Relaxed structures: AgGaTe2

In AgGaTe2, a fraction x of the Ag atoms was replaced by Na. Every composition used one cell of 8 atoms with 2 of these sites, and the atoms and the lattice relaxed.

AgGaTe2 (I-42d), relaxed in PBEsol (GPAW):
{"group": "I-42d", "cell": {"a": 6.262, "c": 12.141}, "sites": [["Ag", "4a", 0, 0, 0], ["Ga", "4b", 0, 0, 0.5], ["Te", "8d", 0.2375, 0.75, 0.625]]}

AgGaTe2 (I-42d), relaxed in r2SCAN0 (VASP):
{"group": "I-42d", "cell": {"a": 6.351, "c": 12.029}, "sites": [["Ag", "4a", 0, 0, 0], ["Ga", "4b", 0, 0, 0.5], ["Te", "8d", 0.2279, 0.75, 0.625]]}

NaAgGa2Te4 (I-4), relaxed in PBEsol (GPAW):
{"group": "I-4", "cell": {"a": 6.561, "c": 11.762}, "sites": [["Ag", "2a", 0, 0, 0], ["Ga", "2b", 0, 0, 0.5], ["Ga", "2d", 0, 0.5, 0.75], ["Na", "2c", 0, 0.5, 0.25], ["Te", "8g", 0.219, 0.7368, 0.6186]]}

NaAgGa2Te4 (I-4), relaxed in r2SCAN (GPAW):
{"group": "I-4", "cell": {"a": 6.653, "c": 11.668}, "sites": [["Ag", "2a", 0, 0, 0], ["Ga", "2b", 0, 0, 0.5], ["Ga", "2d", 0, 0.5, 0.75], ["Na", "2c", 0, 0.5, 0.25], ["Te", "8g", 0.214, 0.7392, 0.6198]]}

NaAgGa2Te4 (I-4), relaxed in r2SCAN0 (VASP):
{"group": "I-4", "cell": {"a": 6.637, "c": 11.6}, "sites": [["Ag", "2a", 0, 0, 0], ["Ga", "2b", 0, 0, 0.5], ["Ga", "2d", 0, 0.5, 0.75], ["Na", "2c", 0, 0.5, 0.25], ["Te", "8g", 0.2123, 0.7403, 0.6203]]}

NaGaTe2 (I-42d), relaxed in PBEsol (GPAW):
{"group": "I-42d", "cell": {"a": 7.173, "c": 10.273}, "sites": [["Ga", "4b", 0, 0, 0.5], ["Na", "4a", 0, 0, 0], ["Te", "8d", 0.1957, 0.75, 0.625]]}

NaGaTe2 (I-42d), relaxed in r2SCAN0 (VASP):
{"group": "I-42d", "cell": {"a": 7.099, "c": 10.573}, "sites": [["Ga", "4b", 0, 0, 0.5], ["Na", "4a", 0, 0, 0], ["Te", "8d", 0.1942, 0.75, 0.625]]}
